Crystal record: La3C2 (P-3m1)

This crystal was built from Y3C2 (P-3m1) by replacing Y by La.

We optimised the atoms and lattice with plane-wave r2SCAN in our DFT code, keeping the symmetry. For comparison we relaxed it with PBEsol (our DFT code).

Computing times, on virtual CPUs of a shared AMD EPYC server
Method | k-points | One run
r2SCAN (our DFT code) | 13×13×4 | 38 s on 1 CPU
PBEsol (our DFT code) | 13×13×4 | 30 s on 1 CPU
r2SCAN+SOC (our DFT code) | 13×13×4 | 1.8 min on 2 CPUs
MS-B86bl (VASP) | 13×13×4 | not given
HSE06 (our DFT code) | 11×11×3 | 38 s on 4 CPUs
One run is the wall time to compute the 5-atom cell from scratch, at fixed geometry with those k-points, plus any analysis of its bands, orbitals and charges, which differs between methods.

The formation energy's elemental references include diamond-cubic C. The plasma energy is the unscreened one, from the bands' slopes on the Fermi surface, which was sampled on a fine grid of its own, and not on the k-mesh. It is not the plasmon's energy, which is shifted by transitions between bands. Among metals that have been measured, Drude fits to optical data mostly come within 10% of such values for simple and noble metals. They are up to about 40% lower for transition metals and their compounds, and lower still for strongly correlated ones. The mean over directions is a root mean square, and can be far from the value in any one direction: here the values in the basal plane and along c differ by a factor of up to 1.9. The resistivity is only the part that phonons cause in a perfect, ordered crystal, by the Boltzmann equation with harmonic phonons and no thermal expansion. In tests, half of 74 compounds measured 1.1 to 2 times r2SCAN's value, or 1.2 to 2.1 times PBEsol's, in part from their defects. A quarter measured more, carbides often several times as much, and a few about a third less than was computed. With a mean free path under about 3 nm a real metal's resistivity begins to saturate. That is left out, and may be why PBEsol puts titanium's and vanadium's about 25% high. The mean over directions is the inverse of the mean conductivity, and is near a polycrystal's value.

The crystal is trigonal (P-3m1). Its primitive cell in extended XYZ format, in Å:
5
Lattice="3.821 0 0 -1.9105 3.3091 0 0 0 10.2526" pbc="T T T"
C 0 2.206 8.485
C 1.911 1.103 1.768
La 0 0 0
La 0 2.206 3.01
La 1.911 1.103 7.242

Formation energy (eV/atom): r2SCAN gives −0.237, PBEsol gives −0.048
Volume per atom (Å³): r2SCAN gives 25.93, PBEsol gives 24.37
Resistivity from phonons at 300 K (mean over directions), in μΩ cm: PBEsol gives 130.3
Drude plasma energy (mean over directions), in eV: r2SCAN gives 2.35, PBEsol gives 2.46

It has no band gap in r2SCAN. It has none in HSE06 either.

At 0 K, r2SCAN finds an imaginary vibration in a supercell of 250 atoms, which may only come from too few k-points, though PBEsol finds no imaginary vibration in a supercell of 160 atoms.